Relaxed structures: CsLuS2

Biaxial strain was applied to CsLuS2 in the (0001) plane. Positive strain is tensile. Indices refer to the conventional cell of the ordered crystal (P63/mmc). The atoms and the rest of the lattice relaxed, so that the only stress is the imposed one.

CsLuS2 (P63/mmc), -3% biaxial strain in the (0001) plane, relaxed in PBEsol (GPAW):
{"group": "P6_3/mmc", "cell": {"a": 3.834, "c": 16.041}, "sites": [["Cs", "2c", "1/3", "2/3", 0.25], ["Lu", "2a", 0, 0, 0], ["S", "4f", "1/3", "2/3", 0.5922]]}

CsLuS2 (P63/mmc), -1.5% biaxial strain in the (0001) plane, relaxed in PBEsol (GPAW):
{"group": "P6_3/mmc", "cell": {"a": 3.894, "c": 15.918}, "sites": [["Cs", "2c", "1/3", "2/3", 0.25], ["Lu", "2a", 0, 0, 0], ["S", "4f", "1/3", "2/3", 0.5914]]}

CsLuS2 (P63/mmc), +1.5% biaxial strain in the (0001) plane, relaxed in PBEsol (GPAW):
{"group": "P6_3/mmc", "cell": {"a": 4.012, "c": 15.663}, "sites": [["Cs", "2c", "1/3", "2/3", 0.25], ["Lu", "2a", 0, 0, 0], ["S", "4f", "1/3", "2/3", 0.59]]}

CsLuS2 (P63/mmc), +3% biaxial strain in the (0001) plane, relaxed in PBEsol (GPAW):
{"group": "P6_3/mmc", "cell": {"a": 4.072, "c": 15.532}, "sites": [["Cs", "2c", "1/3", "2/3", 0.25], ["Lu", "2a", 0, 0, 0], ["S", "4f", "1/3", "2/3", 0.5892]]}

CsLuS2 (P63/mmc), +3% biaxial strain in the (0001) plane, other dimensions held, relaxed in PBEsol (GPAW):
{"group": "P6_3/mmc", "cell": {"a": 4.072, "c": 15.792}, "sites": [["Cs", "2c", "1/3", "2/3", 0.25], ["Lu", "2a", 0, 0, 0], ["S", "4f", "1/3", "2/3", 0.5886]]}
